Relaxed structures: Cu2Sb

One point defect at a time was put into Cu2Sb: Cu vacancy (12-fold site); Sb vacancy. The perfect cell has 24 atoms. Its lattice was held, and the atoms relaxed.

A neutral Cu vacancy (12-fold site) in Cu2Sb (P4/nmm), 24-atom cell, relaxed in r2SCAN:
{"group": "I-4m2", "cell": {"a": 8.002, "c": 12.11}, "sites": [["Cu", "2b", 0, 0, 0.5], ["Cu", "4f", 0, 0.5, 0.5012], ["Cu", "8g", 0.2449, 0.2449, 0.5], ["Cu", "8i", 0, 0.2456, 0.1274], ["Cu", "8i", 0, 0.2534, 0.6379], ["Sb", "8i", 0, 0.2401, 0.8568], ["Sb", "8i", 0, 0.2499, 0.3495]]}

A neutral Cu vacancy (12-fold site) in Cu2Sb (P4/nmm), 24-atom cell, relaxed in PBEsol:
{"group": "I-4m2", "cell": {"a": 7.915, "c": 12.087}, "sites": [["Cu", "2b", 0, 0, 0.5], ["Cu", "4f", 0, 0.5, 0.5019], ["Cu", "8g", 0.2434, 0.2434, 0.5], ["Cu", "8i", 0, 0.2461, 0.1255], ["Cu", "8i", 0, 0.2529, 0.6378], ["Sb", "8i", 0, 0.239, 0.8552], ["Sb", "8i", 0, 0.25, 0.3464]]}

A neutral Sb vacancy in Cu2Sb (P4/nmm), 24-atom cell, relaxed in r2SCAN:
{"group": "I4mm", "cell": {"a": 8.002, "c": 12.11}, "sites": [["Cu", "2a", 0, 0, 0.3693], ["Cu", "2a", 0, 0, 0.8831], ["Cu", "4b", 0, 0.5, 0.3831], ["Cu", "8c", 0.247, 0.247, 0.6194], ["Cu", "8d", 0, 0.2434, 0.7526], ["Cu", "8d", 0, 0.2564, 0.2472], ["Sb", "2a", 0, 0, 0.1015], ["Sb", "4b", 0, 0.5, 0.1009], ["Sb", "8c", 0.2435, 0.2435, 0.4007]]}

A neutral Sb vacancy in Cu2Sb (P4/nmm), 24-atom cell, relaxed in PBEsol:
{"group": "I4mm", "cell": {"a": 7.915, "c": 12.087}, "sites": [["Cu", "2a", 0, 0, 0.372], ["Cu", "2a", 0, 0, 0.883], ["Cu", "4b", 0, 0.5, 0.3819], ["Cu", "8c", 0.2463, 0.2463, 0.6195], ["Cu", "8d", 0, 0.2434, 0.7522], ["Cu", "8d", 0, 0.2557, 0.2471], ["Sb", "2a", 0, 0, 0.0992], ["Sb", "4b", 0, 0.5, 0.0984], ["Sb", "8c", 0.2438, 0.2438, 0.4028]]}
